Relaxed structures: ReTe2

Hydrostatic pressure was applied to ReTe2. The atoms and the lattice relaxed at each pressure.

ReTe2 (R3m), at 1.5 GPa, relaxed in rev-vdW-DF2 (VASP):
{"group": "R3m", "cell": {"a": 3.681, "c": 19.219}, "sites": [["Re", "3a", 0, 0, 0.9997], ["Te", "3a", 0, 0, 0.2469], ["Te", "3a", 0, 0, 0.4193]]}
